Trigonal Ta2CrMn3 from first principles

The starting structure is a calculated one from the Alexandria database (agm005845252).

Method
Structure relaxed by r2SCAN in our DFT code. Also run on that structure: optPBE-vdW (VASP). Relaxed separately: PBEsol (our DFT code) and the machine-learned potential SevenNet-l3i5.

Computing times, on virtual CPUs of a shared AMD EPYC server
Method | k-points | One run
r2SCAN (our DFT code) | 9×9×9 | 77 s on 1 CPU
PBEsol (our DFT code) | 9×9×9 | 50 s on 1 CPU
optPBE-vdW (VASP) | 9×9×9 | not given
r2SCAN (our DFT code, second run) | 9×9×9 | 56 s on 1 CPU
SevenNet-l3i5 | n/a | under 1 s on 1 CPU
PBEsol+DMFT (w2dynamics) | 8×8×8 | not given
One run is the wall time to compute the 6-atom cell from scratch, at fixed geometry with those k-points, plus any analysis of its bands, orbitals and charges, which differs between methods. DMFT's k-points and times are for primitive cells, which can have fewer atoms, and one run covers its bands and all the iterations of its loop.

r2SCAN tends to overstate a metal's moments. The formation energy's elemental references include antiferromagnetic fcc Mn. optPBE-vdW is a nonlocal van der Waals functional whose exchange was fitted to molecular dimers. The density of states is a broadened average over interpolated bands, and can be 20% or more from the value at the Fermi level itself. Bulk Ta2CrMn3 was computed with parallel spins. At its relaxed geometry under PBEsol, one antiparallel start ends within 15 meV per magnetic atom, so the true order is left open. That test may not hold for r2SCAN, which finds much larger moments.

Structure
The crystal is trigonal (R-3m). Its primitive cell in extended XYZ format, in Å:
6
Lattice="2.4842 1.4343 3.8873 -2.4842 1.4343 3.8873 0 -2.8685 3.8873" pbc="T T T"
Cr 0 0 0
Mn 0 -1.434 1.944
Mn 1.242 0.717 1.944
Mn -1.242 0.717 1.944
Ta 0 0 4.365
Ta 0 0 7.297

Properties
Property | Method and value
Formation energy (eV/atom) | PBEsol gives −0.224, SevenNet-l3i5 gives −0.237
Bulk modulus (GPa) | PBEsol gives 249, SevenNet-l3i5 gives 210
Density of states within 0.4 eV of E_F (states/eV per atom) | PBEsol gives 1.25, optPBE-vdW gives 1.22
Shear modulus (GPa) | PBEsol gives 91, SevenNet-l3i5 gives 57

The hybrid HSE06 in our DFT code has no result, as its electronic state failed the program's own checks. The hybrid HISS in our DFT code has no result, as its electronic state failed the program's own checks.

Stability
At 0 K, PBEsol finds no imaginary vibration at the zone centre.